Computed properties of TaHfW2 (Fm-3m)

TaHfW2 was built from TaNbW2 (Fm-3m) by replacing Nb by Hf.

How was it computed?
VASP relaxed the cell in r2SCAN, with PBE PAW potentials (Hf_pv, Ta_pv, W_sv), a 500 eV cutoff, Gaussian smearing of 0.1 eV. A copy was also relaxed with the hybrid HSE06 (VASP) and PBEsol (Quantum ESPRESSO).

Computing times, on virtual CPUs of a shared Intel Xeon server
Method | k-points | One run
r2SCAN (VASP) | 10×10×10 | not given
r2SCAN (GPAW) | 10×10×10 | 2 min on 2 CPUs
PBEsol (Quantum ESPRESSO) | 10×10×10 | not given
SCAN (GPAW) | 10×10×10 | 4.4 min on 2 CPUs
HSEsol (VASP) | 8×8×8 | not given
HSE06 (VASP) | 8×8×8 | not given
RPA@r2SCAN (VASP) | n/a | not given
One run is the wall time to compute the 4-atom cell from scratch, at fixed geometry with those k-points, plus any analysis of its bands, orbitals and charges, which differs between methods. HSEsol (VASP) takes its exact exchange from every second k-point along each axis. HSE06 (VASP) takes its exact exchange from every second k-point along each axis. The RPA's time for a cell covers about twenty starts of its program, on the primitive cell and several k-meshes, which count as one run.

HSE06 tends to make a metal's bands too wide and its moments too large, so a GGA is often nearer to measurement. The density of states is a broadened average over interpolated bands, and can be 20% or more from the value at the Fermi level itself.

Where are the atoms?
data_TaHfW2
_symmetry_space_group_name_H-M 'Fm-3m'
_symmetry_Int_Tables_number 225
_cell_length_a 6.541
_cell_length_b 6.541
_cell_length_c 6.541
_cell_angle_alpha 90
_cell_angle_beta 90
_cell_angle_gamma 90
loop_
_atom_site_label
_atom_site_fract_x
_atom_site_fract_y
_atom_site_fract_z
Hf1 0 0 0.5
Ta1 0 0 0
W1 0.25 0.25 0.25

What does the calculation predict?
Property | Method and value
Formation energy (eV/atom) | r2SCAN gives 0.068, HSE06 gives 0.114, PBEsol gives 0.051
Volume per atom (Å³) | r2SCAN gives 17.49, HSE06 gives 17.35, PBEsol gives 17.11
Bulk modulus (GPa) | r2SCAN gives 220, PBEsol gives 227
Density of states at E_F (states/eV per atom) | r2SCAN gives 1.07, HSE06 gives 0.87, PBEsol gives 1.08
Shear modulus (GPa) | r2SCAN gives 70, PBEsol gives 76

It has no band gap in r2SCAN. It has none in HSEsol or HSE06 either. The machine-learned potential PET-MAD-S 1.6 disagrees on the shear modulus, giving 50 GPa. VdW-DF2 in the program VASP disagrees on the volume per atom, giving 18.76 Å³.

What is known of its stability?
At 0 K, vdW-DF2 in the program VASP finds no imaginary vibration at the zone centre. In r2SCAN it is unstable against its elements. The RPA's numerical error is about 5 meV per atom in a crystal with a clear gap and 15 in one without, or at times three times that, so it doesn't resolve smaller differences. In RPA@r2SCAN (VASP), at the r2SCAN geometry, this crystal's formation energy from the elements is 0.086 eV/atom.